Crystal record: In2SeS (P63mc)

The starting structure is that of InSe (P6_3/mmc), with 1/2 of the Se replaced by S in one ordered arrangement.

Structure relaxed by PBE+D3(BJ) in the program VASP. Also run on that structure: the hybrid HSE06@PBE (GPAW). Relaxed separately: the machine-learned potential PET-MAD-S 1.6+D3(BJ).

Computing times, on virtual CPUs of a shared server
Method | k-points | One run
PBE+D3(BJ) (VASP) | 7×7×2 | not given
r2SCAN+D3(BJ) (GPAW) | 7×7×2 | 3.3 min on 6 CPUs
HSE06@PBE (GPAW) | 4×4×1 | 58 s on 2 CPUs
PET-MAD-S 1.6+D3(BJ) | n/a | under 1 s on 1 CPU
One run is the wall time to compute the 8-atom cell from scratch, at fixed geometry with those k-points, plus any analysis of its bands, orbitals and charges, which differs between methods.

The formation energy's elemental references include the S8 molecule.

data_In2SeS
_symmetry_space_group_name_H-M 'P63mc'
_symmetry_Int_Tables_number 186
_cell_length_a 3.955
_cell_length_b 3.955
_cell_length_c 16.488
_cell_angle_alpha 90
_cell_angle_beta 90
_cell_angle_gamma 120
loop_
_atom_site_label
_atom_site_fract_x
_atom_site_fract_y
_atom_site_fract_z
S1 0.6667 0.3333 0.4069
Se1 0.6667 0.3333 0.0876
In1 0.3333 0.6667 0.3375
In2 0.3333 0.6667 0.168

At 0 K, PBE+D3(BJ) finds no imaginary vibration at the zone centre.

Band gap (eV): PBE+D3(BJ) gives 0.57, HSE06@PBE gives 1.22
Formation energy (eV/atom): PBE+D3(BJ) gives −0.524, PET-MAD-S 1.6+D3(BJ) gives −0.711
Volume per atom (Å³): PBE+D3(BJ) gives 27.92, PET-MAD-S 1.6+D3(BJ) gives 27.84
Bulk modulus (GPa): PBE+D3(BJ) gives 28, PET-MAD-S 1.6+D3(BJ) gives 31
Harmonic-mean electron mass (m_e): PBE+D3(BJ) gives 0.107
Harmonic-mean hole mass (m_e): PBE+D3(BJ) gives 0.20

In PBE+D3(BJ) the gap is direct; the valence edge is mainly S p and Se p.